Relaxed structures: LiZn

Films of LiZn with (111) faces were cut to different thicknesses. Each has the bulk's composition, and bare surfaces. The in-plane lattice was held at the bulk's, and all atoms relaxed.

LiZn (Fd-3m), relaxed in PBE (VASP):
{"group": "Fd-3m", "origin": 2, "cell": {"a": 6.168}, "sites": [["Li", "8a", 0.125, 0.125, 0.125], ["Zn", "8b", 0.125, 0.125, 0.625]]}

The (111) surface of LiZn (Fd-3m), 3.6 Å film, relaxed in PBE (VASP):
4
Lattice="4.3617 0 0 -2.1808 3.7773 0 0 0 15.671" pbc="T T F"
Li 0 2.518 6.523
Zn 0 0 7.835
Zn 2.181 1.259 7.836
Li 0 2.518 9.148

The (111) surface of LiZn (Fd-3m), 3.6 Å film, relaxed in LDA (SIESTA):
4
Lattice="4.1907 0 0 -2.0953 3.6292 0 0 0 15.671" pbc="T T F"
Li 0 2.419 6.538
Zn 0 0 7.835
Zn 2.095 1.21 7.835
Li 0 2.419 9.133

The (111) surface of LiZn (Fd-3m), 7.1 Å film, relaxed in PBE (VASP):
8
Lattice="4.3617 0 0 -2.1808 3.7773 0 0 0 19.2323" pbc="T T F"
Li 0 2.518 6.424
Zn 0 0 7.606
Zn 2.181 1.259 8.013
Li 0 2.518 9.03
Li 0 0 10.202
Zn 2.181 1.259 11.219
Zn 0 2.518 11.627
Li 0 0 12.808

The (111) surface of LiZn (Fd-3m), 7.1 Å film, relaxed in LDA (SIESTA):
8
Lattice="4.1907 0 0 -2.0953 3.6292 0 0 0 19.2323" pbc="T T F"
Li 0 2.419 6.57
Zn 0 0 7.709
Zn 2.095 1.21 8.23
Li 0 2.419 9.084
Li 0 0 10.148
Zn 2.095 1.21 11.002
Zn 0 2.419 11.523
Li 0 0 12.662

The (111) surface of LiZn (Fd-3m), 10.7 Å film, relaxed in PBE (VASP):
12
Lattice="4.3617 0 0 -2.1808 3.7773 0 0 0 22.7936" pbc="T T F"
Li 0 2.518 6.485
Zn 0 0 7.569
Zn 2.181 1.259 8.123
Li 0 2.518 9.208
Li 0 0 10.136
Zn 2.181 1.259 10.889
Zn 0 2.518 11.905
Li 0 0 12.657
Li 2.181 1.259 13.585
Zn 0 2.518 14.671
Zn 0 0 15.225
Li 2.181 1.259 16.309

The (111) surface of LiZn (Fd-3m), 10.7 Å film, relaxed in LDA (SIESTA):
12
Lattice="4.1907 0 0 -2.0953 3.6292 0 0 0 22.7936" pbc="T T F"
Li 0 2.419 6.648
Zn 0 0 7.738
Zn 2.095 1.21 8.289
Li 0 2.419 9.299
Li 0 0 10.188
Zn 2.095 1.21 10.91
Zn 0 2.419 11.883
Li 0 0 12.606
Li 2.095 1.21 13.494
Zn 0 2.419 14.505
Zn 0 0 15.056
Li 2.095 1.21 16.146

The (111) surface of LiZn (Fd-3m), 14.2 Å film, relaxed in PBE (VASP):
16
Lattice="4.3617 0 0 -2.1808 3.7773 0 0 0 26.3549" pbc="T T F"
Li 0 2.518 6.456
Zn 0 0 7.578
Zn 2.181 1.259 8.102
Li 0 2.518 9.155
Li 0 0 10.161
Zn 2.181 1.259 10.873
Zn 0 2.518 11.851
Li 0 0 12.794
Li 2.181 1.259 13.561
Zn 0 2.518 14.504
Zn 0 0 15.482
Li 2.181 1.259 16.194
Li 0 2.518 17.199
Zn 0 0 18.252
Zn 2.181 1.259 18.777
Li 0 2.518 19.899

The (111) surface of LiZn (Fd-3m), 14.2 Å film, relaxed in LDA (SIESTA):
16
Lattice="4.1907 0 0 -2.0953 3.6292 0 0 0 26.3549" pbc="T T F"
Li 0 2.419 6.704
Zn 0 0 7.828
Zn 2.095 1.21 8.353
Li 0 2.419 9.328
Li 0 0 10.278
Zn 2.095 1.21 10.979
Zn 0 2.419 11.909
Li 0 0 12.799
Li 2.095 1.21 13.556
Zn 0 2.419 14.445
Zn 0 0 15.376
Li 2.095 1.21 16.077
Li 0 2.419 17.027
Zn 0 0 18.002
Zn 2.095 1.21 18.526
Li 0 2.419 19.651
